Relaxed structures: Sr2TiMnO6

In Sr2TiMnO6, a fraction x of the Sr atoms was replaced by Ca. Every composition used one cell of 10 atoms with 2 of these sites, and the atoms and the lattice relaxed.

Sr2TiMnO6 (P4/mmm), spin-polarized, not the ground state, relaxed in PBEsol (VASP):
{"group": "P4/mmm", "cell": {"a": 5.41, "c": 3.858}, "sites": [["Mn", "1d", 0.5, 0.5, 0.5], ["O", "1a", 0, 0, 0], ["O", "1c", 0.5, 0.5, 0], ["O", "4k", 0.2542, 0.2542, 0.5], ["Sr", "2f", 0, 0.5, 0], ["Ti", "1b", 0, 0, 0.5]]}

Ca2TiMnO6 (P4/mmm), spin-polarized, unstable to distortion according to a learned potential, relaxed in PBEsol (VASP):
{"group": "P4/mmm", "cell": {"a": 5.327, "c": 3.8}, "sites": [["Ca", "2f", 0, 0.5, 0], ["Mn", "1d", 0.5, 0.5, 0.5], ["O", "1a", 0, 0, 0], ["O", "1c", 0.5, 0.5, 0], ["O", "4k", 0.2544, 0.2544, 0.5], ["Ti", "1b", 0, 0, 0.5]]}
